Ba2LuCr3O8 (P4/mmm)

The starting structure is that of Ba2YFe3O8 (P4/mmm), with Fe replaced by Cr, and Y replaced by Lu. With the Lu_3 pseudopotential, Lu's bonds to O and F come out up to about 1% shorter than in all-electron runs with the same functional, and volumes up to 4% smaller.

VASP relaxed the atoms and the lattice in PBE+U, with PBE PAW potentials (O, Cr_pv, Ba_sv_GW, Lu_3), a 520 eV cutoff, Gaussian smearing of 0.05 eV, U = 3.7 eV on Cr d and 4×4×4 k-points along the computed cell's own vectors. r2SCAN was run once at that geometry, with no U, from the same starting spins. Its potential for Cr has the 3p shell in the core. The spins are collinear and spin–orbit coupling is left out, so no moment has an orbital part. An atom's moment is the part within a sphere round it, so the atoms' moments needn't add up to the cell's. In a test, such moments on V to Ni lay typically 0.2 to 0.4 μB from measured ordered moments. In a test, a search of spin orders like the one below ended with antiparallel spins for three in four known antiferromagnets, and with parallel ones for seven in eight ferromagnets.

Computing times, on virtual CPUs of a shared Intel Xeon server
Method | k-points | Work | Runs | Total CPU time
PBE+U (VASP) | 4×4×4 | 1 cell of 28 atoms, relaxed | 9 | 9.1 h
r2SCAN (VASP) | 4×4×4 | 1 cell of 28 atoms, fixed geometry | 1 | 87 min
A total includes any relaxation, mostly from another method's geometry, and further runs for band edges, spin states, other properties or references, whose cells and meshes can differ.

In a metal, r2SCAN tends to overstate moments. The PBE+U formation energy is against the pure elements, each relaxed by the same method but with no U on Cr. It includes the fitted corrections of Wang et al. (2021) that the Materials Project uses: −0.687 eV for each O and −1.999 eV for each Cr. In a test on known compounds, such values lay typically 0.05 eV per atom from measured enthalpies, and over 0.18 in one case of ten. It doesn't show whether the crystal is stable against other compounds.

The crystal is tetragonal (P4/mmm). Its 28-atom cell in extended XYZ format, in Å:
28
Lattice="-3.9451 -3.9451 0 -3.9451 3.9451 0 -3.9451 0 -11.7198" pbc="T T T"
O -7.89 -1.973 -7.215
O -9.863 0 -7.215
O -5.918 0 0
O -3.945 0 -9.577
O -3.945 1.973 -4.505
O -1.973 0 -4.505
O -3.945 0 -2.143
O -3.945 -1.973 0
O -7.89 1.973 -7.215
O -5.918 0 -7.215
O -1.973 0 0
O -7.89 0 -9.577
O -3.945 -1.973 -4.505
O -5.918 0 -4.505
O -7.89 0 -2.143
O -3.945 1.973 0
Cr -3.945 0 -7.688
Cr 0 0 0
Cr -3.945 0 -4.032
Cr -7.89 0 -7.688
Cr -3.945 0 0
Cr -7.89 0 -4.032
Ba -5.918 -1.973 -9.829
Ba -5.918 -1.973 -1.891
Ba -5.918 1.973 -9.829
Ba -5.918 1.973 -1.891
Lu -5.918 -1.973 -5.86
Lu -5.918 1.973 -5.86

Spin moments in μB, in the same order of atoms:
PBE+U: 0.00 0.00 0.00 0.04 0.00 0.00 −0.04 0.00 0.00 0.00 0.00 −0.04 0.00 0.00 0.04 0.00 2.84 −2.84 −2.84 −2.84 2.84 2.84 0.00 0.00 0.00 0.00 0.00 0.00
r2SCAN: 0.00 0.00 0.00 0.07 0.00 0.00 −0.07 0.00 0.00 0.00 0.00 −0.07 0.00 0.00 0.07 0.00 2.73 −2.69 −2.73 −2.73 2.69 2.73 0.00 0.00 0.00 0.00 0.00 0.00

Property | Method and value
Net spin moment of the 28-atom cell | PBE+U gives 0.00 μB, r2SCAN gives 0.00 μB
Formation energy | PBE+U gives −2.803 eV/atom
Volume | PBE+U gives 13.03 Å³ per atom

In PBE+U the state given has antiparallel spins that cancel, and no gap or one of under 0.1 eV. Its spins started with sizes of 4 μB on Cr. The cell was doubled to hold this order. The crystal was first relaxed from a start with parallel spins, and two other patterns of signs were then tried at that geometry. The lower lay 16 meV per atom of Cr below the first state, so it was relaxed in its turn and is the one given. The first had parallel spins, with a net moment of 18.00 μB for this cell. An order that wasn't tried may lie lower. The relaxation kept the symmetry of the atoms and their starting spins. Any distortions of under 0.02 Å were then averaged out.